Relaxed structures: HfNi5

In HfNi5, every Ni atom was replaced by Ru, Pd or Pt. Each began in the structure of HfNi5, and the atoms and the lattice relaxed within its symmetry.

HfRu5 (F-43m), unstable to distortion according to a learned potential, relaxed in PBE (VASP):
{"group": "F-43m", "cell": {"a": 7.191}, "sites": [["Hf", "4b", 0, 0, 0.5], ["Ru", "4c", 0.25, 0.25, 0.25], ["Ru", "16e", 0.1245, 0.1245, 0.8755]]}

HfPd5 (F-43m), held on the lattice of HfNi5, relaxed in PBE (VASP):
{"group": "F-43m", "cell": {"a": 6.676}, "sites": [["Hf", "4b", 0, 0, 0.5], ["Pd", "4c", 0.25, 0.25, 0.25], ["Pd", "16e", 0.1247, 0.1247, 0.8753]]}
